Relaxed structures: Sc3NiZn2

Films of Sc3NiZn2 were cut with (110) or (101) faces. Each has the bulk's composition, and bare surfaces. Indices refer to the conventional cell of the ordered crystal (P4/mmm). On the cubic axes of the simpler crystal in which Ni and Zn aren't told apart, (110) is of the type {110} and (101) is of the type {310}. The in-plane lattice was held at the bulk's, and all atoms relaxed.

Sc3NiZn2 (P4/mmm), relaxed in PBEsol:
{"group": "P4/mmm", "cell": {"a": 3.225, "c": 9.817}, "sites": [["Ni", "1d", 0.5, 0.5, 0.5], ["Sc", "1a", 0, 0, 0], ["Sc", "2g", 0, 0, 0.3467], ["Zn", "2h", 0.5, 0.5, 0.1715]]}

The (110) surface of Sc3NiZn2 (P4/mmm), 9.1 Å film, relaxed in r2SCAN:
24
Lattice="9.9128 0 0 0 4.597 0 0 0 19.8412" pbc="T T F"
Sc 0 2.298 6.383
Sc 3.435 2.298 6.435
Sc 6.478 2.298 6.435
Zn 1.716 0 6.58
Zn 8.197 0 6.58
Ni 4.956 0 6.805
Zn 1.684 2.298 8.644
Ni 4.956 2.298 8.555
Zn 8.229 2.298 8.644
Sc 0 0 8.802
Sc 3.442 0 8.819
Sc 6.471 0 8.819
Sc 0 2.298 11.039
Sc 3.442 2.298 11.022
Sc 6.471 2.298 11.022
Zn 1.684 0 11.197
Zn 8.229 0 11.197
Ni 4.956 0 11.287
Ni 4.956 2.298 13.036
Zn 1.716 2.298 13.262
Zn 8.197 2.298 13.262
Sc 3.435 0 13.406
Sc 6.478 0 13.406
Sc 0 0 13.458

The (110) surface of Sc3NiZn2 (P4/mmm), 9.1 Å film, relaxed in PBEsol:
24
Lattice="9.8174 0 0 0 4.5608 0 0 0 19.8412" pbc="T T F"
Sc 0 2.28 6.416
Sc 3.401 2.28 6.466
Sc 6.417 2.28 6.466
Zn 1.695 0 6.619
Zn 8.123 0 6.619
Ni 4.909 0 6.834
Ni 4.909 2.28 8.561
Zn 1.666 2.28 8.659
Zn 8.151 2.28 8.659
Sc 0 0 8.82
Sc 3.404 0 8.833
Sc 6.413 0 8.833
Sc 0 2.28 11.022
Sc 3.404 2.28 11.008
Sc 6.413 2.28 11.008
Zn 1.666 0 11.183
Zn 8.151 0 11.183
Ni 4.909 0 11.28
Ni 4.909 2.28 13.007
Zn 1.695 2.28 13.222
Zn 8.123 2.28 13.222
Sc 0 0 13.425
Sc 3.401 0 13.375
Sc 6.417 0 13.375

The (101) surface of Sc3NiZn2 (P4/mmm), 12.3 Å film, relaxed in r2SCAN:
24
Lattice="10.4322 0 0 0 3.2506 0 0 0 24.3164" pbc="T T F"
Zn 1.433 1.625 6.519
Sc 5.434 0 6.611
Sc 9.431 0 7.423
Ni 4.151 1.625 7.966
Zn 7.146 1.625 8.18
Sc 2.229 0 8.611
Zn 0.005 1.625 9.59
Sc 5.179 0 9.732
Sc 8.267 0 10.43
Ni 3.108 1.625 10.671
Sc 1.215 0 11.66
Zn 6.416 1.625 11.883
Zn 9.367 1.625 12.434
Sc 4.136 0 12.657
Ni 2.243 1.625 13.645
Sc 7.517 0 13.886
Sc 0.173 0 14.585
Zn 5.346 1.625 14.726
Sc 3.123 0 15.705
Zn 8.637 1.625 16.136
Ni 1.2 1.625 16.35
Sc 6.353 0 16.893
Sc 10.35 0 17.706
Zn 3.919 1.625 17.798

The (101) surface of Sc3NiZn2 (P4/mmm), 12.3 Å film, relaxed in PBEsol:
24
Lattice="10.3335 0 0 0 3.225 0 0 0 24.3164" pbc="T T F"
Sc 5.393 0 6.639
Zn 1.547 1.612 6.558
Sc 9.398 0 7.455
Ni 4.123 1.612 7.993
Zn 7.107 1.612 8.204
Sc 2.213 0 8.666
Zn 0.014 1.612 9.615
Sc 5.15 0 9.743
Sc 8.197 0 10.434
Ni 3.084 1.612 10.681
Sc 1.196 0 11.674
Zn 6.37 1.612 11.882
Zn 9.264 1.612 12.435
Sc 4.105 0 12.642
Ni 2.217 1.612 13.635
Sc 7.437 0 13.883
Sc 0.151 0 14.574
Zn 5.287 1.612 14.701
Sc 3.088 0 15.65
Zn 8.528 1.612 16.112
Ni 1.178 1.612 16.323
Sc 6.236 0 16.861
Sc 10.241 0 17.677
Zn 3.754 1.612 17.759
